Relaxed structures: Hf3ZrO8

One point defect at a time was put into Hf3ZrO8: O vacancy (site 2 of 6); O vacancy (site 3 of 6). The perfect cell has 24 atoms. Its lattice was held, and the atoms relaxed.

A neutral O vacancy (site 2 of 6) in Hf3ZrO8 (Amm2), 24-atom cell, relaxed in PBEsol (VASP):
23
Lattice="0 7.1204 0 7.1223 0 0 -3.5612 3.5602 -5.1422" pbc="T T T"
Hf -1.764 3.56 -5.141
Hf 1.764 3.56 -5.141
O -1.71 5.348 -4.093
O 1.71 5.348 -4.093
O -1.71 8.893 -4.093
O 1.71 8.893 -4.093
O 0 3.56 -3.607
O 3.561 3.56 -3.608
O 3.561 7.12 -3.604
Hf 0 5.383 -2.6
Hf 0 8.858 -2.6
Hf 3.561 1.767 -2.55
Hf 3.561 5.353 -2.55
O 1.786 1.748 -1.539
O 5.336 1.748 -1.539
O 1.786 5.373 -1.539
O 5.336 5.373 -1.539
O 0 3.56 -1.059
O 0 7.12 -1.058
O 3.561 3.56 -1.011
O 3.561 7.12 -1.043
Zr 1.767 3.56 -0.007
Zr 5.355 3.56 -0.007

A neutral O vacancy (site 3 of 6) in Hf3ZrO8 (Amm2), 24-atom cell, relaxed in PBEsol (VASP):
23
Lattice="0 7.1204 0 7.1223 0 0 -3.5612 3.5602 -5.1422" pbc="T T T"
Hf -1.762 3.56 -5.124
Hf 1.762 3.56 -5.124
O -1.768 5.321 -4.1
O 1.768 5.321 -4.1
O -1.768 8.92 -4.1
O 1.768 8.92 -4.1
O 0 3.56 -3.63
O 0 7.12 -3.609
O 3.561 7.12 -3.61
O 3.561 3.56 -3.528
Hf 0 1.807 -2.561
Hf 0 5.313 -2.561
Hf 3.561 5.37 -2.591
Hf 3.561 8.871 -2.591
O 1.806 1.839 -1.536
O 5.316 1.839 -1.536
O 1.806 5.282 -1.536
O 5.316 5.282 -1.536
O 0 3.56 -1.069
O 0 7.12 -1.019
O 3.561 7.12 -1.047
Zr 1.838 3.56 -0.028
Zr 5.285 3.56 -0.028
